Computed properties of Cd3HgSSeTe2 (Amm2)

Cd3HgSSeTe2 was derived from Zn4SSeTe2 (Amm2; itself made from ZnTe by substitution) by replacing Zn by Hg, then replacing 75% of the Hg by Cd in an ordered pattern.

How was it computed?
Structure relaxed by r2SCAN in our DFT code. Relaxed separately: the hybrid HSE06 (VASP) and PBEsol (our DFT code).

Computing times, on virtual CPUs of a shared AMD EPYC server
Method | k-points | One run
r2SCAN (our DFT code) | 5×3×3 | 68 s on 1 CPU
PBEsol (our DFT code) | 5×3×3 | 37 s on 1 CPU
SCAN (VASP) | 5×3×3 | not given
HSE06 (VASP) | 4×2×2 | not given
One run is the wall time to compute the 8-atom cell from scratch, at fixed geometry with those k-points, plus any analysis of its bands, orbitals and charges, which differs between methods. Semilocal runs correct the energies, forces and stresses of HSE06 (VASP) for a coarse k-mesh, and a single run's time leaves them out.

Spin-orbit coupling is left out of the properties listed below, though the crystal holds Hg and Te. The formation energy's elemental references include the S8 molecule. The HSE06 k-mesh is coarse, which can put its gap about 0.1 eV off.

Where are the atoms?
data_Cd3HgSSeTe2
_symmetry_space_group_name_H-M 'Amm2'
_symmetry_Int_Tables_number 38
_cell_length_a 4.467
_cell_length_b 8.928
_cell_length_c 12.489
_cell_angle_alpha 90
_cell_angle_beta 90
_cell_angle_gamma 90
loop_
_atom_site_label
_atom_site_fract_x
_atom_site_fract_y
_atom_site_fract_z
S1 0.5 0 0.3735
Hg1 0 0 0.2582
Cd1 0.5 0.2396 0.4878
Cd2 0 0 0.7635
Se1 0.5 0 0.8795
Te1 0 0.2534 0.1249

Hg has 2 S at 2.66 and 2 Te at 2.81 Å.

What is known of its stability?
At 0 K, r2SCAN finds no imaginary vibration at the zone centre. Its r2SCAN energy of mixing from Hg4SSeTe2 and Cd4SSeTe2 in the Amm2 structure is +7 meV/atom.

What does the calculation predict?
Property | r2SCAN | HSE06 | PBEsol
Band gap (eV) | 0.39 | 0.83 | 0.00
Formation energy (eV/atom) | −0.529 | −0.534 | −0.379
Volume per atom (Å³) | 31.13 | 31.21 | 30.27
Bulk modulus (GPa) | n/a | n/a | 47
Harmonic-mean electron mass (m_e) | 0.055 | 0.084 | n/a
Harmonic-mean hole mass (m_e) | 0.14 | 0.20 | n/a

In r2SCAN the gap is direct; the valence edge is mainly Te p; the conduction edge is mainly Hg s and Cd s.